Monoclinic Cd3ZnS2Te2 from first principles

This crystal was built from Cd3HgS2Se2 (Pm; itself made from CdS by substitution) by replacing Hg by Zn, then replacing Se by Te.

We optimised the atoms and lattice with plane-wave PBE in VASP, keeping the symmetry. For comparison we relaxed it with the machine-learned potential PET-MAD-S 1.6.

Computing times, on virtual CPUs of a shared server
Method | k-points | One run
PBE (VASP) | 4×7×4 | 3.5 min on 1 CPU
PET-MAD-S 1.6 | n/a | under 1 s on 1 CPU
One run is the wall time to compute the 8-atom cell from scratch, at fixed geometry with those k-points, plus any analysis of its bands, orbitals and charges, which differs between methods.

The formation energy's elemental references include the S8 molecule.

Property | Method and value
Formation energy (eV/atom) | PBE gives −0.477, PET-MAD-S 1.6 gives −0.635
Volume per atom (Å³) | PBE gives 29.30, PET-MAD-S 1.6 gives 28.39
Bulk modulus (GPa) | PET-MAD-S 1.6 gives 47

It has no band gap in PBE.

At 0 K, PET-MAD-S 1.6 finds no imaginary vibration in a supercell of 16 atoms.

The crystal is monoclinic (Pm). Its primitive cell in fractional coordinates:
a, b, c = 7.2, 4.327, 7.522 Å; α, β, γ = 90°, 89.95°, 90°
S 0.6176 0.5 0.1487
S 0.6116 0 0.6845
Te 0.153 0.5 0.8283
Te 0.1249 0 0.3368
Cd 0.9731 0.5 0.1553
Cd 0.52 0 0.333
Cd 0.9659 0 0.6759
Zn 0.526 0.5 0.8376

Zn has 3 S at 2.43 to 2.53 and 1 Te at 2.69 Å.